Tetragonal Hg2BeSTe2 from first principles

This crystal was derived from Hg2ZnSTe2 (I-4m2; itself made from HgTe by substitution) by replacing Zn by Be.

How was it computed?
VASP relaxed the cell in PBEsol, with PBE PAW potentials (Be, S, Te, Hg), a 450 eV cutoff, Gaussian smearing of 0.02 eV. That geometry also served for the hybrid HSE06 (VASP). A copy was also relaxed with the machine-learned potential PET-MAD-S 1.6.

Computing times, on virtual CPUs of a shared AMD EPYC server
Method | k-points | One run
PBEsol (VASP) | 5×5×5 | not given
r2SCAN (GPAW) | 5×5×5 | 12 min on 8 CPUs
HSE06 (VASP) | 3×3×3 | not given
HSE12 (VASP) | 3×3×3 | not given
PET-MAD-S 1.6 | n/a | under 1 s on 1 CPU
One run is the wall time to compute the 6-atom cell from scratch, at fixed geometry with those k-points, plus any analysis of its bands, orbitals and charges, which differs between methods.

Spin-orbit coupling is left out of the properties listed below, though the crystal holds Hg and Te. The formation energy's elemental references include the S8 molecule.

Where are the atoms?
data_Hg2BeSTe2
_symmetry_space_group_name_H-M 'I-4m2'
_symmetry_Int_Tables_number 119
_cell_length_a 4.212
_cell_length_b 4.212
_cell_length_c 18.325
_cell_angle_alpha 90
_cell_angle_beta 90
_cell_angle_gamma 90
loop_
_atom_site_label
_atom_site_fract_x
_atom_site_fract_y
_atom_site_fract_z
S1 0 0.5 0.25
Be1 0 0 0
Te1 0.5 0 0.0705
Hg1 0 0 0.33

Be has 4 Te at 2.47 Å; Hg has 2 S at 2.57 and 2 Te at 2.79 Å.

What is known of its stability?
At 0 K, PBEsol finds no imaginary vibration at the zone centre.

What does the calculation predict?
Property | PBEsol | HSE06 | PET-MAD-S 1.6
Band gap (eV) | 0.05 | 0.90 | n/a
Formation energy (eV/atom) | −0.177 | n/a | −0.275
Volume per atom (Å³) | 27.10 | n/a | 27.72
Bulk modulus (GPa) | 53 | n/a | 50
Shear modulus (GPa) | 20 | n/a | 20
Debye temperature from elasticity (K) | 185 | n/a | 188

The PBEsol gap is so narrow that the bands may be crossed or inverted. The hybrid HSE12 in the program VASP disagrees on the band gap, giving 1.17 eV.